Relaxed structures: Si3N4

Shear strain was applied to Si3N4 between [0001] and [11-20]. The strain is the decrease of the right angle between them, in hundredths of a radian. Only the atoms relaxed in the strained cells.

Si3N4 (P63/m), relaxed in vdW-DF3-opt2 (Quantum ESPRESSO):
{"group": "P6_3/m", "cell": {"a": 7.648, "c": 2.923}, "sites": [["N", "2d", "1/3", "2/3", 0.75], ["N", "6h", 0.0298, 0.6996, 0.25], ["Si", "6h", 0.1739, 0.7677, 0.75]]}

Si3N4 (P63/m), relaxed in r2SCAN+D4 (VASP):
{"group": "P6_3/m", "cell": {"a": 7.588, "c": 2.9}, "sites": [["N", "2d", "1/3", "2/3", 0.75], ["N", "6h", 0.031, 0.7008, 0.25], ["Si", "6h", 0.1751, 0.7691, 0.75]]}

Si3N4 (P63/m), relaxed in N12-SX (VASP):
{"group": "P6_3/m", "cell": {"a": 7.571, "c": 2.891}, "sites": [["N", "2d", "1/3", "2/3", 0.75], ["N", "6h", 0.0313, 0.701, 0.25], ["Si", "6h", 0.1755, 0.7694, 0.75]]}

Si3N4 (P63/m), +1.12% shear strain between [0001] and [11-20], relaxed in HSE06 (our DFT code):
{"group": "P-1", "cell": {"a": 2.903, "b": 7.599, "c": 7.599, "alpha": 120.0, "beta": 90.32, "gamma": 90.32}, "sites": [["N", "2i", 0.2466, 0.6698, 0.7008], ["N", "2i", 0.2494, 0.031, 0.3302], ["N", "2i", 0.25, 0.6666, 0.3333], ["N", "2i", 0.254, 0.2992, 0.969], ["Si", "2i", 0.2479, 0.8249, 0.5938], ["Si", "2i", 0.2485, 0.769, 0.1751], ["Si", "2i", 0.2536, 0.4061, 0.231]]}

Si3N4 (P63/m), +1.12% shear strain between [0001] and [11-20], relaxed in PBEsol (our DFT code):
{"group": "P-1", "cell": {"a": 2.91, "b": 7.625, "c": 7.625, "alpha": 120.0, "beta": 90.32, "gamma": 90.32}, "sites": [["N", "2i", 0.2465, 0.67, 0.6996], ["N", "2i", 0.2494, 0.0296, 0.33], ["N", "2i", 0.25, 0.6666, 0.3333], ["N", "2i", 0.2541, 0.3004, 0.9704], ["Si", "2i", 0.2478, 0.826, 0.5936], ["Si", "2i", 0.2485, 0.7676, 0.174], ["Si", "2i", 0.2537, 0.4064, 0.2324]]}

Si3N4 (P63/m), +1.12% shear strain between [0001] and [11-20], relaxed in r2SCAN (our DFT code):
{"group": "P-1", "cell": {"a": 2.906, "b": 7.606, "c": 7.606, "alpha": 120.0, "beta": 90.32, "gamma": 90.32}, "sites": [["N", "2i", 0.2466, 0.6697, 0.701], ["N", "2i", 0.2493, 0.0313, 0.3303], ["N", "2i", 0.25, 0.6666, 0.3333], ["N", "2i", 0.2541, 0.299, 0.9687], ["Si", "2i", 0.2479, 0.8246, 0.5939], ["Si", "2i", 0.2485, 0.7694, 0.1754], ["Si", "2i", 0.2536, 0.406, 0.2306]]}

Si3N4 (P63/m), +1.12% shear strain between [0001] and [11-20], relaxed in vdW-DF3-opt2 (Quantum ESPRESSO):
{"group": "P-1", "cell": {"a": 2.924, "b": 7.648, "c": 7.648, "alpha": 120.0, "beta": 90.32, "gamma": 90.32}, "sites": [["N", "2i", 0.2465, 0.6699, 0.6996], ["N", "2i", 0.2494, 0.0298, 0.3302], ["N", "2i", 0.25, 0.6666, 0.3333], ["N", "2i", 0.2541, 0.3004, 0.9702], ["Si", "2i", 0.2478, 0.8261, 0.5938], ["Si", "2i", 0.2485, 0.7677, 0.1739], ["Si", "2i", 0.2537, 0.4062, 0.2323]]}

Si3N4 (P63/m), +1.12% shear strain between [0001] and [11-20], relaxed in r2SCAN+D4 (VASP):
{"group": "P-1", "cell": {"a": 2.9, "b": 7.588, "c": 7.588, "alpha": 120.0, "beta": 90.32, "gamma": 90.32}, "sites": [["N", "2i", 0.2465, 0.6698, 0.7008], ["N", "2i", 0.2493, 0.031, 0.3303], ["N", "2i", 0.25, 0.6666, 0.3333], ["N", "2i", 0.2541, 0.2992, 0.969], ["Si", "2i", 0.2479, 0.8249, 0.5939], ["Si", "2i", 0.2484, 0.7691, 0.1751], ["Si", "2i", 0.2537, 0.406, 0.2309]]}

Si3N4 (P63/m), +1.12% shear strain between [0001] and [11-20], relaxed in N12-SX (VASP):
{"group": "P-1", "cell": {"a": 2.891, "b": 7.571, "c": 7.571, "alpha": 120.0, "beta": 90.32, "gamma": 90.32}, "sites": [["N", "2i", 0.2467, 0.6698, 0.701], ["N", "2i", 0.2493, 0.0313, 0.3303], ["N", "2i", 0.25, 0.6666, 0.3333], ["N", "2i", 0.254, 0.299, 0.9687], ["Si", "2i", 0.2479, 0.8245, 0.5939], ["Si", "2i", 0.2486, 0.7694, 0.1755], ["Si", "2i", 0.2535, 0.4061, 0.2306]]}

Si3N4 (P63/m), +2.25% shear strain between [0001] and [11-20], relaxed in HSE06 (our DFT code):
{"group": "P-1", "cell": {"a": 2.903, "b": 7.599, "c": 7.599, "alpha": 120.0, "beta": 90.64, "gamma": 90.64}, "sites": [["N", "2i", 0.2432, 0.6699, 0.7008], ["N", "2i", 0.2487, 0.0309, 0.3303], ["N", "2i", 0.25, 0.6665, 0.3332], ["N", "2i", 0.2581, 0.2992, 0.969], ["Si", "2i", 0.2457, 0.8249, 0.5938], ["Si", "2i", 0.247, 0.769, 0.1751], ["Si", "2i", 0.2572, 0.4061, 0.231]]}

Si3N4 (P63/m), +2.25% shear strain between [0001] and [11-20], relaxed in PBEsol (our DFT code):
{"group": "P-1", "cell": {"a": 2.911, "b": 7.625, "c": 7.625, "alpha": 120.0, "beta": 90.64, "gamma": 90.64}, "sites": [["N", "2i", 0.243, 0.6701, 0.6997], ["N", "2i", 0.2487, 0.0296, 0.3301], ["N", "2i", 0.25, 0.6665, 0.3332], ["N", "2i", 0.2583, 0.3003, 0.9704], ["Si", "2i", 0.2456, 0.826, 0.5935], ["Si", "2i", 0.2469, 0.7676, 0.174], ["Si", "2i", 0.2575, 0.4063, 0.2324]]}

Si3N4 (P63/m), +2.25% shear strain between [0001] and [11-20], relaxed in r2SCAN (our DFT code):
{"group": "P-1", "cell": {"a": 2.906, "b": 7.606, "c": 7.606, "alpha": 120.0, "beta": 90.64, "gamma": 90.64}, "sites": [["N", "2i", 0.2432, 0.6698, 0.701], ["N", "2i", 0.2487, 0.0312, 0.3304], ["N", "2i", 0.25, 0.6665, 0.3332], ["N", "2i", 0.2582, 0.299, 0.9687], ["Si", "2i", 0.2458, 0.8245, 0.5939], ["Si", "2i", 0.247, 0.7694, 0.1754], ["Si", "2i", 0.2572, 0.406, 0.2306]]}

Si3N4 (P63/m), +2.25% shear strain between [0001] and [11-20], relaxed in vdW-DF3-opt2 (Quantum ESPRESSO):
{"group": "P-1", "cell": {"a": 2.924, "b": 7.648, "c": 7.648, "alpha": 120.0, "beta": 90.64, "gamma": 90.64}, "sites": [["N", "2i", 0.2429, 0.67, 0.6997], ["N", "2i", 0.2488, 0.0298, 0.3303], ["N", "2i", 0.25, 0.6665, 0.3332], ["N", "2i", 0.2583, 0.3004, 0.9702], ["Si", "2i", 0.2456, 0.8261, 0.5937], ["Si", "2i", 0.2469, 0.7677, 0.1739], ["Si", "2i", 0.2575, 0.4061, 0.2323]]}

Si3N4 (P63/m), +2.25% shear strain between [0001] and [11-20], relaxed in r2SCAN+D4 (VASP):
{"group": "P-1", "cell": {"a": 2.9, "b": 7.588, "c": 7.588, "alpha": 120.0, "beta": 90.64, "gamma": 90.64}, "sites": [["N", "2i", 0.243, 0.6699, 0.7008], ["N", "2i", 0.2486, 0.031, 0.3303], ["N", "2i", 0.25, 0.6665, 0.3332], ["N", "2i", 0.2583, 0.2992, 0.969], ["Si", "2i", 0.2458, 0.8249, 0.5939], ["Si", "2i", 0.2469, 0.7691, 0.1751], ["Si", "2i", 0.2574, 0.4059, 0.2309]]}

Si3N4 (P63/m), +2.25% shear strain between [0001] and [11-20], relaxed in N12-SX (VASP):
{"group": "P-1", "cell": {"a": 2.892, "b": 7.571, "c": 7.571, "alpha": 120.0, "beta": 90.64, "gamma": 90.64}, "sites": [["N", "2i", 0.2433, 0.6699, 0.7011], ["N", "2i", 0.2486, 0.0313, 0.3304], ["N", "2i", 0.25, 0.6665, 0.3332], ["N", "2i", 0.2581, 0.2989, 0.9687], ["Si", "2i", 0.2457, 0.8245, 0.5938], ["Si", "2i", 0.2471, 0.7694, 0.1755], ["Si", "2i", 0.2571, 0.406, 0.2306]]}

Si3N4 (P63/m), +3.38% shear strain between [0001] and [11-20], relaxed in HSE06 (our DFT code):
{"group": "P-1", "cell": {"a": 2.903, "b": 7.599, "c": 7.599, "alpha": 119.99, "beta": 90.97, "gamma": 90.97}, "sites": [["N", "2i", 0.2397, 0.6701, 0.7009], ["N", "2i", 0.2481, 0.0309, 0.3305], ["N", "2i", 0.25, 0.6664, 0.3331], ["N", "2i", 0.2622, 0.2992, 0.969], ["Si", "2i", 0.2436, 0.8248, 0.5936], ["Si", "2i", 0.2455, 0.769, 0.1751], ["Si", "2i", 0.2609, 0.406, 0.231]]}

Si3N4 (P63/m), +3.38% shear strain between [0001] and [11-20], relaxed in PBEsol (our DFT code):
{"group": "P-1", "cell": {"a": 2.911, "b": 7.625, "c": 7.625, "alpha": 119.99, "beta": 90.97, "gamma": 90.97}, "sites": [["N", "2i", 0.2394, 0.6703, 0.6998], ["N", "2i", 0.2481, 0.0296, 0.3303], ["N", "2i", 0.25, 0.6664, 0.3331], ["N", "2i", 0.2625, 0.3003, 0.9704], ["Si", "2i", 0.2434, 0.826, 0.5934], ["Si", "2i", 0.2454, 0.7676, 0.174], ["Si", "2i", 0.2612, 0.4062, 0.2323]]}

Si3N4 (P63/m), +3.38% shear strain between [0001] and [11-20], relaxed in r2SCAN (our DFT code):
{"group": "P-1", "cell": {"a": 2.906, "b": 7.606, "c": 7.606, "alpha": 119.99, "beta": 90.97, "gamma": 90.97}, "sites": [["N", "2i", 0.2397, 0.67, 0.7011], ["N", "2i", 0.248, 0.0312, 0.3306], ["N", "2i", 0.25, 0.6664, 0.3331], ["N", "2i", 0.2623, 0.299, 0.9688], ["Si", "2i", 0.2437, 0.8245, 0.5937], ["Si", "2i", 0.2454, 0.7694, 0.1754], ["Si", "2i", 0.2609, 0.4059, 0.2305]]}

Si3N4 (P63/m), +3.38% shear strain between [0001] and [11-20], relaxed in vdW-DF3-opt2 (Quantum ESPRESSO):
{"group": "P-1", "cell": {"a": 2.924, "b": 7.648, "c": 7.648, "alpha": 119.99, "beta": 90.97, "gamma": 90.97}, "sites": [["N", "2i", 0.2393, 0.6702, 0.6998], ["N", "2i", 0.2482, 0.0297, 0.3304], ["N", "2i", 0.25, 0.6664, 0.3331], ["N", "2i", 0.2625, 0.3003, 0.9702], ["Si", "2i", 0.2433, 0.826, 0.5935], ["Si", "2i", 0.2453, 0.7677, 0.1739], ["Si", "2i", 0.2613, 0.406, 0.2322]]}

Si3N4 (P63/m), +3.38% shear strain between [0001] and [11-20], relaxed in r2SCAN+D4 (VASP):
{"group": "P-1", "cell": {"a": 2.9, "b": 7.589, "c": 7.589, "alpha": 119.99, "beta": 90.97, "gamma": 90.97}, "sites": [["N", "2i", 0.2395, 0.6701, 0.7009], ["N", "2i", 0.248, 0.0309, 0.3305], ["N", "2i", 0.25, 0.6664, 0.3331], ["N", "2i", 0.2625, 0.2992, 0.969], ["Si", "2i", 0.2436, 0.8248, 0.5937], ["Si", "2i", 0.2453, 0.7691, 0.1751], ["Si", "2i", 0.2611, 0.4058, 0.2308]]}

Si3N4 (P63/m), +3.38% shear strain between [0001] and [11-20], relaxed in N12-SX (VASP):
{"group": "P-1", "cell": {"a": 2.892, "b": 7.571, "c": 7.571, "alpha": 119.99, "beta": 90.97, "gamma": 90.97}, "sites": [["N", "2i", 0.2399, 0.67, 0.7011], ["N", "2i", 0.248, 0.0313, 0.3305], ["N", "2i", 0.25, 0.6664, 0.3331], ["N", "2i", 0.2622, 0.2989, 0.9687], ["Si", "2i", 0.2436, 0.8245, 0.5937], ["Si", "2i", 0.2457, 0.7694, 0.1755], ["Si", "2i", 0.2607, 0.4059, 0.2305]]}

Si3N4 (P63/m), +3.38% shear strain between [0001] and [11-20], relaxed in LDA (CP2K):
{"group": "P-1", "cell": {"a": 2.891, "b": 7.568, "c": 7.568, "alpha": 119.99, "beta": 90.97, "gamma": 90.97}, "sites": [["N", "2i", 0.2396, 0.6699, 0.6988], ["N", "2i", 0.248, 0.0291, 0.3308], ["N", "2i", 0.2496, 0.6663, 0.3331], ["N", "2i", 0.2626, 0.3013, 0.9709], ["Si", "2i", 0.2435, 0.8267, 0.5935], ["Si", "2i", 0.2452, 0.767, 0.1733], ["Si", "2i", 0.261, 0.406, 0.2329]]}
